Relaxed structures: CoPt3GeSi3

Biaxial strain was applied to CoPt3GeSi3 in the (010) plane. Positive strain is tensile. Indices refer to the conventional cell of the ordered crystal (Pm). The atoms and the rest of the lattice relaxed, so that the only stress is the imposed one.

CoPt3GeSi3 (Pm), relaxed in r2SCAN (VASP):
{"group": "Pm", "cell": {"a": 5.42, "b": 3.56, "c": 6.01, "beta": 90.1}, "sites": [["Co", "1b", 0.9983, 0.5, 0.7918], ["Ge", "1b", 0.3116, 0.5, 0.0758], ["Pt", "1a", 0.4942, 0, 0.3201], ["Pt", "1a", 0.9892, 0, 0.1907], ["Pt", "1b", 0.5021, 0.5, 0.6996], ["Si", "1a", 0.1649, 0, 0.5953], ["Si", "1a", 0.7099, 0, 0.895], ["Si", "1b", 0.8298, 0.5, 0.4316]]}

CoPt3GeSi3 (Pm), -0.8% biaxial strain in the (010) plane, relaxed in r2SCAN (VASP):
{"group": "Pm", "cell": {"a": 5.376, "b": 3.592, "c": 5.963, "beta": 90.1}, "sites": [["Co", "1b", 0.9975, 0.5, 0.7922], ["Ge", "1b", 0.312, 0.5, 0.0778], ["Pt", "1a", 0.4951, 0, 0.3201], ["Pt", "1a", 0.9904, 0, 0.1903], ["Pt", "1b", 0.501, 0.5, 0.6992], ["Si", "1a", 0.1639, 0, 0.5975], ["Si", "1a", 0.7092, 0, 0.893], ["Si", "1b", 0.8309, 0.5, 0.4299]]}

CoPt3GeSi3 (Pm), -0.8% biaxial strain in the (010) plane, relaxed in PBEsol (VASP):
{"group": "Pm", "cell": {"a": 5.354, "b": 3.586, "c": 5.927, "beta": 90.11}, "sites": [["Co", "1b", 0.995, 0.5, 0.7948], ["Ge", "1b", 0.3136, 0.5, 0.0784], ["Pt", "1a", 0.4976, 0, 0.3207], ["Pt", "1a", 0.9925, 0, 0.1897], ["Pt", "1b", 0.4978, 0.5, 0.6962], ["Si", "1a", 0.164, 0, 0.6003], ["Si", "1a", 0.7082, 0, 0.8914], ["Si", "1b", 0.8312, 0.5, 0.4284]]}

CoPt3GeSi3 (Pm), -1.6% biaxial strain in the (010) plane, relaxed in r2SCAN (VASP):
{"group": "Pm", "cell": {"a": 5.333, "b": 3.623, "c": 5.915, "beta": 90.1}, "sites": [["Co", "1b", 0.9965, 0.5, 0.7925], ["Ge", "1b", 0.3124, 0.5, 0.0799], ["Pt", "1a", 0.496, 0, 0.3201], ["Pt", "1a", 0.9916, 0, 0.19], ["Pt", "1b", 0.4999, 0.5, 0.699], ["Si", "1a", 0.1629, 0, 0.5997], ["Si", "1a", 0.7087, 0, 0.8907], ["Si", "1b", 0.832, 0.5, 0.4281]]}

CoPt3GeSi3 (Pm), -1.6% biaxial strain in the (010) plane, relaxed in PBEsol (VASP):
{"group": "Pm", "cell": {"a": 5.311, "b": 3.62, "c": 5.88, "beta": 90.11}, "sites": [["Co", "1b", 0.9941, 0.5, 0.795], ["Ge", "1b", 0.3141, 0.5, 0.0807], ["Pt", "1a", 0.4985, 0, 0.3208], ["Pt", "1a", 0.9937, 0, 0.1893], ["Pt", "1b", 0.4968, 0.5, 0.6959], ["Si", "1a", 0.163, 0, 0.6028], ["Si", "1a", 0.7076, 0, 0.8891], ["Si", "1b", 0.8322, 0.5, 0.4263]]}

CoPt3GeSi3 (Pm), -2.4% biaxial strain in the (010) plane, relaxed in r2SCAN (VASP):
{"group": "Pm", "cell": {"a": 5.29, "b": 3.657, "c": 5.867, "beta": 90.1}, "sites": [["Co", "1b", 0.9956, 0.5, 0.7926], ["Ge", "1b", 0.3127, 0.5, 0.0822], ["Pt", "1a", 0.4968, 0, 0.3201], ["Pt", "1a", 0.9927, 0, 0.1898], ["Pt", "1b", 0.4988, 0.5, 0.6989], ["Si", "1a", 0.162, 0, 0.6022], ["Si", "1a", 0.7085, 0, 0.8881], ["Si", "1b", 0.8329, 0.5, 0.426]]}

CoPt3GeSi3 (Pm), -2.4% biaxial strain in the (010) plane, relaxed in PBEsol (VASP):
{"group": "Pm", "cell": {"a": 5.268, "b": 3.655, "c": 5.832, "beta": 90.11}, "sites": [["Co", "1b", 0.9932, 0.5, 0.7951], ["Ge", "1b", 0.3146, 0.5, 0.0832], ["Pt", "1a", 0.4993, 0, 0.321], ["Pt", "1a", 0.9949, 0, 0.189], ["Pt", "1b", 0.4958, 0.5, 0.6957], ["Si", "1a", 0.162, 0, 0.6054], ["Si", "1a", 0.7069, 0, 0.8865], ["Si", "1b", 0.8334, 0.5, 0.4241]]}

CoPt3GeSi3 (Pm), -2.4% biaxial strain in the (010) plane, other dimensions held, relaxed in r2SCAN (VASP):
{"group": "Pm", "cell": {"a": 5.29, "b": 3.56, "c": 5.867, "beta": 90.1}, "sites": [["Co", "1b", 0.9943, 0.5, 0.7953], ["Ge", "1b", 0.3143, 0.5, 0.0778], ["Pt", "1a", 0.4991, 0, 0.3189], ["Pt", "1a", 0.9944, 0, 0.189], ["Pt", "1b", 0.4973, 0.5, 0.6963], ["Si", "1a", 0.161, 0, 0.5994], ["Si", "1a", 0.7054, 0, 0.8936], ["Si", "1b", 0.8342, 0.5, 0.4298]]}

CoPt3GeSi3 (Pm), -2.4% biaxial strain in the (010) plane, other dimensions held, relaxed in PBEsol (VASP):
{"group": "Pm", "cell": {"a": 5.268, "b": 3.552, "c": 5.832, "beta": 90.11}, "sites": [["Co", "1b", 0.992, 0.5, 0.7978], ["Ge", "1b", 0.316, 0.5, 0.0783], ["Pt", "1a", 0.5015, 0, 0.3197], ["Pt", "1a", 0.9964, 0, 0.1882], ["Pt", "1b", 0.4944, 0.5, 0.6933], ["Si", "1a", 0.1608, 0, 0.6021], ["Si", "1a", 0.7041, 0, 0.8922], ["Si", "1b", 0.8348, 0.5, 0.4283]]}
